Crystal record: ScTaP2Cl2 (R-3m)

This crystal was derived from GdTaP2Cl2 (R-3m; itself made from CeO2 by substitution) by replacing Gd by Sc.

Structure relaxed by PBE in a DFT program. Also run on that structure: r2SCAN. Relaxed separately: the machine-learned potential PET-OMat-S.

Computing times, on virtual CPUs of a shared Intel Xeon (Granite Rapids) server
Method | k-points | One run
PBE | 9×9×9 | 40 s on 1 CPU
r2SCAN | 9×9×9 | 2.8 min on 1 CPU
PET-OMat-S | n/a | under 1 s on 1 CPU
One run is the wall time to compute the 6-atom cell from scratch, at fixed geometry with those k-points, plus any analysis of its bands, orbitals and charges, which differs between methods.

A machine-learned potential finds that this structure, once disturbed, distorts and gains at least 308 meV per atom. The density of states is a broadened average over interpolated bands, and can be 20% or more from the value at the Fermi level itself. The formation energy's elemental references include orthorhombic P.

The crystal is trigonal (R-3m). Its primitive cell in JSON:
{"lattice_angstrom": [[2.376, 4.1154, 0.0], [-2.376, 4.1154, 0.0], [0.0, -2.7436, 5.8418]], "species": ["P", "P", "Cl", "Cl", "Sc", "Ta"], "fractional": [[0.3619, 0.3619, 0.0857], [0.6381, 0.6381, 0.9143], [0.1538, 0.1538, 0.4614], [0.8462, 0.8462, 0.5386], [0.0, 0.0, 0.0], [0.5, 0.5, 0.5]]}

Property | PBE | PET-OMat-S | r2SCAN
Formation energy (eV/atom) | −0.477 | −0.541 | n/a
Volume per atom (Å³) | 19.04 | 18.95 | n/a
Density of states at E_F (states/eV per atom) | 0.54 | n/a | 0.48

It has no band gap in PBE.

At 0 K, PET-OMat-S finds it unstable against strain.